Sc2AuIn (P4/mmm)

The starting structure is a calculated one from the Alexandria database (agm003191377).

How was it computed?
Our DFT code relaxed the cell in r2SCAN, with our DFT code's soft PAW datasets, plane waves to 500 eV, Gaussian smearing of 0.1 eV. A copy was also relaxed with the hybrid HSE06 (our DFT code).

Computing times, on virtual CPUs of a shared AMD EPYC server
Method | k-points | One run
r2SCAN (our DFT code) | 10×10×5 | 31 s on 1 CPU
r2SCAN (VASP) | 10×10×5 | not given
r2SCAN+SOC (our DFT code) | 10×10×5 | 46 s on 1 CPU
HSE06 (our DFT code) | 8×8×4 | 49 s on 2 CPUs
One run is the wall time to compute the 4-atom cell from scratch, at fixed geometry with those k-points, plus any analysis of its bands, orbitals and charges, which differs between methods.

The plasma energy is the unscreened one, from the bands' slopes on the Fermi surface, which was sampled on a fine grid of its own, and not on the k-mesh. It is not the plasmon's energy, which is shifted by transitions between bands. Among metals that have been measured, Drude fits to optical data mostly come within 10% of such values for simple and noble metals. They are up to about 40% lower for transition metals and their compounds, and lower still for strongly correlated ones. The mean over directions is a root mean square. Spin-orbit coupling can matter with Au: in tests on metals with 5d elements, it lowered the plasma energy by 5% typically and 17% at most. The product ρλ of resistivity and mean free path follows from the Fermi surface alone, which was sampled on a fine grid of its own, and not on the k-mesh. It assumes one mean free path λ for all electrons, and gives neither ρ nor λ by itself. The smaller it is, the less resistivity a thin film's or wire's surfaces add. As a guide to real films it is rough: among metals that have been measured, fits to resistivity against thickness match it for some, and are larger for most, at times tenfold. The mean over directions is a harmonic one. Spin-orbit coupling can matter with Au: in tests on W and Pt, it raised ρλ by 10 to 25%. HSE06 tends to make a metal's bands too wide and its moments too large, so a GGA is often nearer to measurement.

Where are the atoms?
The crystal is tetragonal (P4/mmm). Its primitive cell in POSCAR format:
Sc2AuIn
1.0
3.3696 0 0
0 3.3696 0
0 0 7.3666
Sc In Au
2 1 1
Direct
0 0 0.2303
0 0 0.7697
0.5 0.5 0.5
0.5 0.5 0

What does the calculation predict?
Property | Method and value
Formation energy (eV/atom) | r2SCAN gives −0.712, HSE06 gives −0.694
Volume per atom (Å³) | r2SCAN gives 20.91, HSE06 gives 21.04
Drude plasma energy (mean over directions), in eV | r2SCAN gives 4.32
Resistivity times mean free path, ρλ (mean over directions), in 10⁻¹⁶ Ω m² | r2SCAN gives 13.6

It has no band gap in r2SCAN, and the states at the Fermi level are mainly Sc d. It has none in HSE06 either.

What is known of its stability?
At 0 K, PBEsol in our DFT code finds an imaginary vibration in a supercell of 128 atoms, which may only come from too few k-points, though SG4 in the program VASP finds no imaginary vibration at the zone centre.